Relaxed structures: Ti3Cu6Al

The amount of Co in Ti3Cu6Al was varied, by putting it in place of one Cu atom (site 6 of 6) in cells of 20 and 10 atoms. In each cell the atoms and the lattice relaxed.

Co substituting for Cu (site 6 of 6) in Ti3Cu6Al (Amm2), 8.33% Co, spin-polarized, relaxed in PBEsol (VASP):
20
Lattice="-4.2801 4.2586 -0.001 4.2801 4.2586 -0.001 0 -2.1277 -7.1377" pbc="T T T"
Co 2.14 4.258 -6.931
Ti -0.01 -0.003 -5.728
Ti 0.01 4.256 -5.729
Ti -2.14 2.115 -5.623
Ti 2.14 2.145 -5.617
Cu 0.007 2.124 -4.156
Cu -2.14 4.272 -4.207
Cu 2.14 4.253 -4.196
Cu -0.007 6.383 -4.157
Cu 0.004 -0.004 -2.912
Cu -2.14 2.141 -2.913
Cu 2.14 2.131 -2.866
Cu -0.004 4.254 -2.913
Al -0.02 2.126 -1.481
Ti -2.14 4.224 -1.467
Ti 2.14 4.307 -1.487
Al 0.02 6.385 -1.482
Cu -0.013 -0.008 -0.133
Cu 2.14 2.153 -0.125
Cu 0.013 4.251 -0.134

Co substituting for Cu (site 6 of 6) in Ti3Cu6Al (Amm2), 16.7% Co, spin-polarized, relaxed in PBEsol (VASP):
10
Lattice="4.3054 0 0 0 4.2562 0 0 -2.1281 7.0183" pbc="T T T"
Co 2.153 2.128 0.102
Ti 0 2.128 1.372
Ti 2.153 0 1.468
Cu 0 0 2.917
Cu 2.153 2.128 2.876
Cu 2.153 0 4.185
Cu 0 2.128 4.151
Al 0 0 5.568
Ti 2.153 2.128 5.58
Cu 0 2.128 6.874
